Relaxed structures: SiSe2

Hydrostatic pressure was applied to SiSe2. The atoms and the lattice relaxed at each pressure.

SiSe2 (Ibam), at 2 GPa, relaxed in HSE06+D3 (VASP):
{"group": "Ibam", "cell": {"a": 5.637, "b": 9.49, "c": 5.765}, "sites": [["Se", "8j", 0.2267, 0.1256, 0.5], ["Si", "4a", 0, 0, 0.25]]}

SiSe2 (Ibam), at 2 GPa, relaxed in rVV10 (VASP):
{"group": "Ibam", "cell": {"a": 5.733, "b": 9.139, "c": 5.862}, "sites": [["Se", "8j", 0.2337, 0.1303, 0.5], ["Si", "4a", 0, 0, 0.25]]}

SiSe2 (Ibam), at 2 GPa, relaxed in r2SCAN+D3(BJ) (our DFT code):
{"group": "Ibam", "cell": {"a": 5.71, "b": 9.144, "c": 5.762}, "sites": [["Se", "8j", 0.2287, 0.1283, 0.5], ["Si", "4a", 0, 0, 0.25]]}

SiSe2 (Ibam), at 2 GPa, relaxed in LDA (CP2K) (doubtful: it relaxed to a cell whose proportions differ from the given one's by over 8%):
{"group": "Ibam", "cell": {"a": 5.72, "b": 8.68, "c": 5.752}, "sites": [["Se", "8j", 0.233, 0.132, 0.5], ["Si", "4a", 0, 0, 0.25]]}

SiSe2 (Ibam), at 4 GPa, relaxed in rVV10 (VASP):
{"group": "Ibam", "cell": {"a": 5.628, "b": 8.866, "c": 5.796}, "sites": [["Se", "8j", 0.2407, 0.1328, 0.5], ["Si", "4a", 0, 0, 0.25]]}

SiSe2 (Ibam), at 4 GPa, relaxed in r2SCAN+rVV10 (VASP):
{"group": "Ibam", "cell": {"a": 5.629, "b": 8.797, "c": 5.716}, "sites": [["Se", "8j", 0.236, 0.1313, 0.5], ["Si", "4a", 0, 0, 0.25]]}

SiSe2 (Ibam), at 4 GPa, relaxed in LDA (CP2K):
{"group": "Ibam", "cell": {"a": 5.601, "b": 8.432, "c": 5.693}, "sites": [["Se", "8j", 0.2407, 0.1344, 0.5], ["Si", "4a", 0, 0, 0.25]]}

SiSe2 (Ibam), at 6 GPa, relaxed in rVV10 (VASP):
{"group": "Ibam", "cell": {"a": 5.552, "b": 8.669, "c": 5.739}, "sites": [["Se", "8j", 0.246, 0.1347, 0.5], ["Si", "4a", 0, 0, 0.25]]}

SiSe2 (Ibam), at 6 GPa, relaxed in r2SCAN+rVV10 (VASP):
{"group": "Ibam", "cell": {"a": 5.549, "b": 8.588, "c": 5.667}, "sites": [["Se", "8j", 0.2415, 0.1332, 0.5], ["Si", "4a", 0, 0, 0.25]]}

SiSe2 (Ibam), at 6 GPa, relaxed in LDA (CP2K):
{"group": "Ibam", "cell": {"a": 5.519, "b": 8.253, "c": 5.642}, "sites": [["Se", "8j", 0.2463, 0.1362, 0.5], ["Si", "4a", 0, 0, 0.25]]}

SiSe2 (Ibam), at 8 GPa, relaxed in HSE06+D3 (VASP):
{"group": "Ibam", "cell": {"a": 5.516, "b": 8.303, "c": 5.629}, "sites": [["Se", "8j", 0.2434, 0.1354, 0.5], ["Si", "4a", 0, 0, 0.25]]}

SiSe2 (Ibam), at 8 GPa, relaxed in rVV10 (VASP):
{"group": "Ibam", "cell": {"a": 5.49, "b": 8.516, "c": 5.689}, "sites": [["Se", "8j", 0.2498, 0.3637, 0], ["Si", "4a", 0, 0, 0.25]]}

SiSe2 (Ibam), at 8 GPa, relaxed in r2SCAN+D3(BJ) (our DFT code):
{"group": "Ibam", "cell": {"a": 5.465, "b": 8.441, "c": 5.608}, "sites": [["Se", "8j", 0.246, 0.1346, 0.5], ["Si", "4a", 0, 0, 0.25]]}

SiSe2 (Ibam), at 8 GPa, relaxed in LDA (Quantum ESPRESSO):
{"group": "Ibam", "cell": {"a": 5.507, "b": 7.958, "c": 5.588}, "sites": [["Se", "8j", 0.2494, 0.1405, 0.5], ["Si", "4a", 0, 0, 0.25]]}

SiSe2 (Ibam), at 8 GPa, relaxed in r2SCAN+rVV10 (VASP):
{"group": "Ibam", "cell": {"a": 5.486, "b": 8.428, "c": 5.623}, "sites": [["Se", "8j", 0.2459, 0.1347, 0.5], ["Si", "4a", 0, 0, 0.25]]}
